Relaxed structures: Pb2Cd2SnS5

In Pb2Cd2SnS5, one S atom in 20 (next to 3 Cd and 3 Pb) was replaced by N or F. All runs used one cell of 40 atoms, in which the atoms and the lattice relaxed.

Pb2Cd2SnS5 (R-3m), relaxed in r2SCAN:
{"group": "R-3m", "cell": {"a": 4.045, "c": 49.803}, "sites": [["Cd", "6c", 0, 0, 0.197], ["Pb", "6c", 0, 0, 0.4038], ["S", "3b", 0, 0, 0.5], ["S", "6c", 0, 0, 0.1068], ["S", "6c", 0, 0, 0.2994], ["Sn", "3a", 0, 0, 0]]}

Pb2Cd2SnS5 (R-3m), relaxed in PBEsol:
{"group": "R-3m", "cell": {"a": 4.003, "c": 49.141}, "sites": [["Cd", "6c", 0, 0, 0.1969], ["Pb", "6c", 0, 0, 0.4039], ["S", "3b", 0, 0, 0.5], ["S", "6c", 0, 0, 0.1069], ["S", "6c", 0, 0, 0.2994], ["Sn", "3a", 0, 0, 0]]}

N substituting for S (next to 3 Cd and 3 Pb) in Pb2Cd2SnS5 (R-3m), 1 in 20, relaxed in r2SCAN:
40
Lattice="-3.9847 6.9016 0 -4.0351 -6.9308 -0.0315 4.0665 -2.2533 16.8101" pbc="T T T"
Sn -2.101 -3.464 0.012
Sn -4.047 -0.093 0.012
Sn 0 -0.004 0.105
Sn -1.988 3.45 0.073
S -4.084 -2.362 1.45
S -6.067 1.095 1.679
S -1.979 1.159 1.755
S -3.967 4.602 1.755
Pb -4.009 2.282 3.548
Pb -1.915 -1.109 3.69
Pb -4.056 -4.921 3.781
Pb -6.286 -1.058 3.781
N -0.203 -0.121 4.965
S -1.974 -3.477 5.435
S -3.994 0.023 5.435
S -2.05 3.414 5.387
Cd 0.005 -1.95 6.645
Cd -1.683 0.974 6.645
Cd -4 -2.313 6.863
Cd -1.785 -5.636 7.006
S -1.919 -1.112 8.318
S 1.952 -1.097 8.255
S 0.029 2.233 8.255
S 0.04 -4.582 8.567
Cd -1.893 -3.42 9.908
Cd 0.061 0.032 9.923
Cd -3.905 0.065 9.908
Cd -1.919 3.489 9.865
S -3.943 -2.28 11.113
S -2.001 -5.761 11.411
S 0.096 -2.24 11.465
S -1.889 1.198 11.465
Pb -1.941 -1.125 13.242
Pb 2.065 -1.113 13.245
Pb 0.072 2.339 13.245
Pb 0.049 -4.577 13.298
S 0.047 0.023 14.821
S 2 -3.45 15.105
S 0.059 -6.865 15.157
S -1.927 -3.424 15.157

N substituting for S (next to 3 Cd and 3 Pb) in Pb2Cd2SnS5 (R-3m), 1 in 20, relaxed in PBEsol:
40
Lattice="-3.9515 6.8442 0 -3.9969 -6.8705 -0.027 4.023 -2.2401 16.4654" pbc="T T T"
Sn -5.96 -3.445 0.037
Sn -0.008 -0.008 0.021
Sn -2.061 -3.431 0.056
Sn -3.999 -0.075 0.056
S -4.055 -2.345 1.554
S -5.989 1.101 1.666
S -1.987 1.136 1.677
S -3.958 4.549 1.677
Pb -3.972 2.266 3.471
Pb -1.89 -1.095 3.594
Pb -4.008 -4.845 3.688
Pb -6.197 -1.054 3.688
N -0.19 -0.113 4.907
S -1.977 -3.452 5.298
S -3.975 0.008 5.298
S -2.019 3.393 5.3
Cd 0.01 -1.937 6.507
Cd -1.669 0.971 6.507
Cd -3.971 -2.297 6.716
Cd -1.805 -5.609 6.832
S 1.95 -1.085 8.12
S 0.038 2.226 8.12
S -1.931 -1.119 8.152
S 0.049 -4.539 8.335
Cd -1.888 -3.404 9.689
Cd 0.051 0.025 9.724
Cd -3.888 0.061 9.689
Cd -1.913 3.455 9.675
S -3.914 -2.264 10.974
S -1.971 -5.705 11.173
S 0.078 -2.23 11.198
S -1.889 1.177 11.198
Pb 0.041 -4.543 12.982
Pb -1.928 -1.117 12.979
Pb 2.039 -1.106 12.993
Pb 0.065 2.313 12.993
S 0.039 0.018 14.66
S 0.037 -6.816 14.8
S -1.929 -3.41 14.8
S 2.001 -3.412 14.801

F substituting for S (next to 3 Cd and 3 Pb) in Pb2Cd2SnS5 (R-3m), 1 in 20, relaxed in r2SCAN:
40
Lattice="-3.9758 7.0191 -0.0042 -3.8016 -6.9178 -0.2078 4.354 -2.1318 17.619" pbc="T T T"
Sn -1.966 -3.478 0.067
Sn -3.983 0.038 0.075
S -1.957 1.152 1.367
S -4.025 4.728 1.446
S -5.604 1.406 2.153
S -3.738 -2.083 2.294
Pb -1.634 -0.969 3.551
Pb -3.6 2.563 3.57
Pb -3.634 -4.489 3.778
Pb -5.669 -0.884 3.787
S -1.616 -3.296 5.332
S -3.705 0.286 5.398
F 0.406 0.733 5.995
S -1.679 3.729 5.98
Cd -1.586 -5.618 7.066
Cd -3.534 -2.07 7.065
Cd -1.655 1.38 7.151
Cd 0.272 -2.372 7.276
S -1.546 -0.919 8.296
S -3.477 -4.363 8.678
S -5.52 -0.858 8.661
S -3.701 2.419 8.663
Cd -1.715 -3.545 10.328
Cd -3.79 0.124 10.29
Cd 0.188 0.063 10.262
Cd -1.784 3.569 10.315
S -1.831 1.143 11.536
S 0.104 -2.296 11.55
S -3.74 -2.217 11.935
S -1.733 -5.751 11.981
Pb -1.684 -1.056 13.545
Pb 0.294 -4.566 13.591
Pb 2.069 -1.175 13.936
Pb 0.068 2.37 13.941
S 0.206 -6.893 15.196
S -1.725 -3.429 15.15
S 2.381 -3.29 16.133
S 0.345 0.233 16.185
Sn -1.366 -5.573 17.189
Sn -3.399 -2.053 17.259
